Na3LiO2 (Pn-3m)

Na3LiO2 was built from Li2O (Fm-3m) by replacing 75% of the Li by Na in an ordered pattern.

We optimised the atoms and lattice with plane-wave PBEsol in VASP, keeping the symmetry. We then ran the hybrid HSE06@PBE (GPAW) and r2SCAN (VASP) on the result. For comparison we relaxed it with the machine-learned potential PET-OMAD-S.

Computing times, on virtual CPUs of a shared server
Method | k-points | One run
PBEsol (VASP) | 6×6×6 | not given
r2SCAN (VASP) | 6×6×6 | not given
HSE06@PBE (GPAW) | 3×3×3 | 78 s on 4 CPUs
PET-OMAD-S | n/a | under 1 s on 1 CPU
One run is the wall time to compute the 12-atom cell from scratch, at fixed geometry with those k-points, plus any analysis of its bands, orbitals and charges, which differs between methods.

A machine-learned potential finds that this structure, once disturbed, distorts and gains at least 48 meV per atom.

The crystal is cubic (Pn-3m). Its primitive cell in POSCAR format:
Na3LiO2
1.0
0 -5.3595 0
0 0 5.3595
-5.3595 0 0
Na Li O
6 2 4
Direct
0.25 0.75 0.25
0.75 0.75 0.75
0.75 0.25 0.25
0.75 0.25 0.75
0.25 0.25 0.25
0.25 0.75 0.75
0.25 0.25 0.75
0.75 0.75 0.25
0 0 0
0 0.5 0.5
0.5 0 0.5
0.5 0.5 0

At 0 K, PBEsol finds it unstable against strain.

Property | Method and value
Band gap (eV) | PBEsol gives 2.38, HSE06@PBE gives 3.97, r2SCAN gives 3.08
Formation energy (eV/atom) | PBEsol gives −1.311
Volume per atom (Å³) | PBEsol gives 12.83, PET-OMAD-S gives 12.91
Harmonic-mean electron mass (m_e) | PBEsol gives 0.367
Long-wavelength refractive index | PBEsol gives 1.78

In PBEsol the gap is direct in this ordered cell; the valence edge is mainly O p; the conduction edge is mainly Na s and O s.